Relaxed structures: Zr3TiN4

The amount of O in Zr3TiN4 was varied, by putting it in place of one N atom (next to 2 Ti and 4 Zr) in cells of 32, 16 and 8 atoms. In each cell the atoms and the lattice relaxed.

Zr3TiN4 (C2/m), relaxed in r2SCAN:
{"group": "C2/m", "cell": {"a": 10.568, "b": 3.19, "c": 5.526, "beta": 99.99}, "sites": [["N", "4i", 0.1196, 0.5, 0.8794], ["N", "4i", 0.123, 0, 0.3678], ["Ti", "2a", 0, 0, 0], ["Zr", "2d", 0, 0.5, 0.5], ["Zr", "4i", 0.2482, 0.5, 0.2449]]}

Zr3TiN4 (C2/m), relaxed in PBEsol:
{"group": "C2/m", "cell": {"a": 10.493, "b": 3.166, "c": 5.483, "beta": 99.99}, "sites": [["N", "4i", 0.1192, 0.5, 0.8805], ["N", "4i", 0.1227, 0, 0.3664], ["Ti", "2a", 0, 0, 0], ["Zr", "2d", 0, 0.5, 0.5], ["Zr", "4i", 0.2491, 0.5, 0.2458]]}

Zr3TiN4 (C2/m), relaxed in HSE06:
{"group": "C2/m", "cell": {"a": 10.509, "b": 3.172, "c": 5.494, "beta": 99.93}, "sites": [["N", "4i", 0.1189, 0.5, 0.8798], ["N", "4i", 0.123, 0, 0.3675], ["Ti", "2a", 0, 0, 0], ["Zr", "2d", 0, 0.5, 0.5], ["Zr", "4i", 0.2484, 0.5, 0.2448]]}

Zr3TiN4 (C2/m), relaxed in HSE12s:
{"group": "C2/m", "cell": {"a": 10.491, "b": 3.165, "c": 5.481, "beta": 99.94}, "sites": [["N", "4i", 0.1186, 0.5, 0.8803], ["N", "4i", 0.1227, 0, 0.3668], ["Ti", "2a", 0, 0, 0], ["Zr", "2d", 0, 0.5, 0.5], ["Zr", "4i", 0.2485, 0.5, 0.2452]]}

O substituting for N (next to 2 Ti and 4 Zr) in Zr3TiN4 (C2/m), 6.25% O, relaxed in r2SCAN:
32
Lattice="5.2937 -4.7928 -0.002 4.3297 1.5982 5.4347 -6.2577 -1.597 5.4372" pbc="T T T"
N 3.91 -3.167 0.652
Zr 2.331 -1.636 1.337
N 0.949 -3.199 1.997
N 0.949 -0.003 1.992
Zr 4.809 -3.2 2.701
Zr -0.485 -1.597 2.739
N 3.377 -1.598 3.408
N 3.39 -4.79 3.474
Zr 1.938 -3.19 4.115
Zr -3.407 -1.578 4.057
Zr 1.93 -0.008 4.098
N 0.431 -4.815 4.77
N 5.714 -3.176 4.777
N 0.387 -1.598 4.798
Ti -0.964 -6.38 5.436
Ti 4.448 -4.675 5.414
Ti -0.845 -3.312 5.4
Ti 4.314 -1.577 5.427
N 2.957 -3.217 6.09
O -2.384 -1.604 6.105
N 2.955 0 6.091
Zr 1.379 -4.747 6.788
Zr 6.739 -3.212 6.776
Zr 1.424 -1.6 6.761
N -0.047 -3.176 7.43
N -0.033 -0.009 7.42
Zr 3.855 -3.183 8.142
Zr -1.427 -1.6 8.215
N 2.43 -4.802 8.857
N 2.402 -1.589 8.899
Zr 0.969 -3.218 9.535
N -0.544 -1.598 10.219

O substituting for N (next to 2 Ti and 4 Zr) in Zr3TiN4 (C2/m), 6.25% O, relaxed in PBEsol:
32
Lattice="5.2547 -4.7557 -0.0005 4.2995 1.586 5.3931 -6.2106 -1.5852 5.3931" pbc="T T T"
N 3.888 -3.149 0.642
Zr 2.328 -1.621 1.333
N 0.938 -3.174 1.974
N 0.94 -0.002 1.971
Zr 4.774 -3.173 2.684
Zr -0.48 -1.585 2.715
N 3.356 -1.586 3.393
N 3.367 -4.755 3.451
Zr -3.385 -1.568 4.026
Zr 1.92 -3.167 4.074
Zr 1.914 -0.008 4.061
N 0.422 -4.771 4.741
N 5.67 -3.157 4.748
N 0.386 -1.586 4.766
Ti -0.958 -6.335 5.393
Ti 4.399 -4.643 5.372
Ti -0.854 -3.282 5.358
Ti 4.283 -1.569 5.384
N 2.937 -3.186 6.039
O -2.35 -1.593 6.047
N 2.937 0 6.039
Zr 1.383 -4.718 6.74
Zr 6.699 -3.181 6.731
Zr 1.425 -1.587 6.716
N -0.04 -3.156 7.362
N -0.028 -0.007 7.356
Zr 3.828 -3.162 8.08
Zr -1.417 -1.588 8.141
N 2.413 -4.763 8.798
N 2.39 -1.577 8.835
Zr 0.956 -3.187 9.456
N -0.546 -1.586 10.143

O substituting for N (next to 2 Ti and 4 Zr) in Zr3TiN4 (C2/m), 6.25% O, relaxed in HSE06:
32
Lattice="5.2671 -4.7674 -0.0033 4.3064 1.5894 5.4035 -6.226 -1.5868 5.4073" pbc="T T T"
N 3.893 -3.143 0.647
Zr 2.312 -1.626 1.326
N 0.947 -3.183 1.988
N 0.942 -0.004 1.979
Zr 4.785 -3.185 2.68
Zr -0.482 -1.589 2.728
N 3.359 -1.592 3.384
N 3.374 -4.764 3.46
Zr -3.396 -1.567 4.036
Zr 1.928 -3.172 4.096
Zr 1.915 -0.007 4.072
N 0.427 -4.791 4.738
N 5.675 -3.154 4.747
N 0.376 -1.59 4.774
Ti -0.95 -6.348 5.406
Ti 4.441 -4.644 5.386
Ti -0.831 -3.303 5.369
Ti 4.294 -1.553 5.396
N 2.947 -3.205 6.054
O -2.377 -1.594 6.073
N 2.946 -0.002 6.055
Zr 1.367 -4.719 6.747
Zr 6.707 -3.2 6.732
Zr 1.415 -1.59 6.721
N -0.05 -3.155 7.391
N -0.037 -0.01 7.378
Zr 3.834 -3.163 8.091
Zr -1.425 -1.59 8.171
N 2.419 -4.774 8.807
N 2.385 -1.581 8.849
Zr 0.963 -3.203 9.482
N -0.542 -1.591 10.159

O substituting for N (next to 2 Ti and 4 Zr) in Zr3TiN4 (C2/m), 6.25% O, relaxed in HSE12s:
32
Lattice="5.2574 -4.7564 -0.0037 4.2981 1.5859 5.3902 -6.2142 -1.5822 5.3938" pbc="T T T"
N 3.891 -3.136 0.642
Zr 2.311 -1.622 1.324
N 0.943 -3.174 1.979
N 0.939 -0.004 1.969
Zr 4.776 -3.178 2.673
Zr -0.481 -1.584 2.721
N 3.355 -1.587 3.379
N 3.37 -4.753 3.455
Zr -3.389 -1.564 4.025
Zr 1.926 -3.163 4.082
Zr 1.909 -0.006 4.059
N 0.423 -4.78 4.73
N 5.66 -3.149 4.74
N 0.372 -1.586 4.766
Ti -0.953 -6.336 5.392
Ti 4.426 -4.634 5.37
Ti -0.835 -3.294 5.355
Ti 4.288 -1.551 5.382
N 2.945 -3.196 6.036
N 2.944 -0.004 6.036
O -2.368 -1.587 6.056
Zr 1.368 -4.707 6.733
Zr 6.697 -3.19 6.719
Zr 1.416 -1.585 6.707
N -0.051 -3.147 7.368
N -0.04 -0.008 7.355
Zr 3.826 -3.154 8.071
Zr -1.423 -1.586 8.149
N 2.418 -4.762 8.789
N 2.384 -1.576 8.831
Zr 0.961 -3.194 9.456
N -0.544 -1.586 10.135

O substituting for N (next to 2 Ti and 4 Zr) in Zr3TiN4 (C2/m), 12.5% O, relaxed in r2SCAN:
16
Lattice="-5.2918 1.6013 0.0108 0.9725 3.2003 -5.4376 0.974 -3.2001 -5.4372" pbc="T T T"
N -2.414 1.608 -8.89
Zr -3.826 0 -8.136
Zr -3.818 3.202 -8.092
N 0.02 0.001 -7.417
Zr -1.436 1.613 -6.766
N -2.958 -0.004 -6.061
N -2.889 3.209 -6.092
Ti -4.217 1.722 -5.454
Ti -4.243 4.671 -5.474
O -0.434 -1.596 -4.77
N -0.409 1.594 -4.779
Zr -1.973 0.043 -4.075
Zr -1.964 3.166 -4.082
N -3.412 1.596 -3.441
N -0.944 0 -1.988
Zr -2.429 1.592 -1.373

O substituting for N (next to 2 Ti and 4 Zr) in Zr3TiN4 (C2/m), 12.5% O, relaxed in PBEsol:
16
Lattice="-5.2493 1.5884 0.0088 0.9633 3.1764 -5.3969 0.9638 -3.1753 -5.3962" pbc="T T T"
N -2.398 1.595 -8.827
Zr -3.801 0.002 -8.076
Zr -3.794 3.177 -8.042
N 0.019 -0.001 -7.356
Zr -1.428 1.597 -6.721
N -2.943 -0.002 -6.014
N -2.881 3.181 -6.044
Ti -4.196 1.701 -5.416
Ti -4.218 4.646 -5.429
O -0.416 -1.585 -4.745
N -0.404 1.582 -4.747
Zr -1.948 0.036 -4.045
Zr -1.937 3.146 -4.048
N -3.379 1.585 -3.42
N -0.936 0.002 -1.968
Zr -2.414 1.581 -1.36

O substituting for N (next to 2 Ti and 4 Zr) in Zr3TiN4 (C2/m), 12.5% O, relaxed in HSE06:
16
Lattice="-5.2662 1.5953 0.0137 0.9692 3.1828 -5.4073 0.9729 -3.1861 -5.4086" pbc="T T T"
N -2.402 1.6 -8.842
Zr -3.801 -0.003 -8.091
Zr -3.799 3.186 -8.04
N 0.017 -0.002 -7.376
Zr -1.433 1.609 -6.727
N -2.861 3.191 -6.064
N -2.948 -0.004 -6.025
Ti -4.187 1.728 -5.423
Ti -4.209 4.629 -5.444
N -0.405 1.585 -4.752
O -0.43 -1.587 -4.74
Zr -1.962 0.041 -4.051
Zr -1.958 3.153 -4.065
N -3.392 1.587 -3.419
N -0.939 0.002 -1.974
Zr -2.42 1.58 -1.357

O substituting for N (next to 2 Ti and 4 Zr) in Zr3TiN4 (C2/m), 12.5% O, relaxed in HSE12s:
16
Lattice="-5.2538 1.591 0.013 0.9668 3.176 -5.3941 0.9697 -3.1784 -5.395" pbc="T T T"
N -2.398 1.596 -8.824
Zr -3.794 -0.002 -8.07
Zr -3.792 3.178 -8.025
N 0.02 -0.001 -7.353
Zr -1.432 1.603 -6.713
N -2.945 -0.004 -6.008
N -2.861 3.185 -6.047
Ti -4.182 1.721 -5.41
Ti -4.204 4.623 -5.429
O -0.426 -1.585 -4.732
N -0.399 1.583 -4.743
Zr -1.95 3.144 -4.052
Zr -1.952 0.041 -4.04
N -3.386 1.583 -3.415
N -0.935 0.001 -1.965
Zr -2.413 1.579 -1.356

O substituting for N (next to 2 Ti and 4 Zr) in Zr3TiN4 (C2/m), 25% O, relaxed in r2SCAN:
8
Lattice="0.0004 -3.209 0.0004 5.2966 1.6039 -0.0307 -0.9944 -0.0005 5.4371" pbc="T T T"
O 3.893 0 0.639
Zr 2.307 -1.605 1.366
N 0.882 0 1.959
Zr -0.483 -1.605 2.773
N 3.362 -1.605 3.445
Zr 1.861 -0.001 4.047
N 0.409 -1.605 4.792
Ti -0.814 -0.001 5.355

O substituting for N (next to 2 Ti and 4 Zr) in Zr3TiN4 (C2/m), 25% O, relaxed in PBEsol:
8
Lattice="0.0004 -3.1821 0.0003 5.2566 1.5903 -0.0309 -0.9874 -0.0004 5.3971" pbc="T T T"
O 3.871 0 0.626
Zr 2.302 -1.591 1.358
N 0.88 0 1.946
Zr -0.489 -1.592 2.745
N 3.336 -1.592 3.426
Zr 1.85 0 4.018
N 0.4 -1.592 4.756
Ti -0.823 -0.001 5.32

O substituting for N (next to 2 Ti and 4 Zr) in Zr3TiN4 (C2/m), 25% O, relaxed in HSE06:
8
Lattice="-0.0001 -3.1925 0.0005 5.2716 1.5964 -0.0344 -0.9936 -0.0008 5.4092" pbc="T T T"
O 3.876 0 0.635
Zr 2.286 -1.597 1.348
N 0.875 -0.001 1.955
Zr -0.486 -1.597 2.76
N 3.341 -1.597 3.423
Zr 1.846 -0.001 4.031
N 0.405 -1.596 4.758
Ti -0.799 0.001 5.33

O substituting for N (next to 2 Ti and 4 Zr) in Zr3TiN4 (C2/m), 25% O, relaxed in HSE12s:
8
Lattice="0 -3.1829 0.0005 5.2608 1.5915 -0.0339 -0.991 -0.0009 5.3947" pbc="T T T"
O 3.875 0 0.628
Zr 2.287 -1.592 1.349
N 0.87 -0.001 1.947
Zr -0.487 -1.592 2.749
N 3.338 -1.592 3.42
Zr 1.844 -0.001 4.017
N 0.4 -1.591 4.747
Ti -0.804 0 5.32
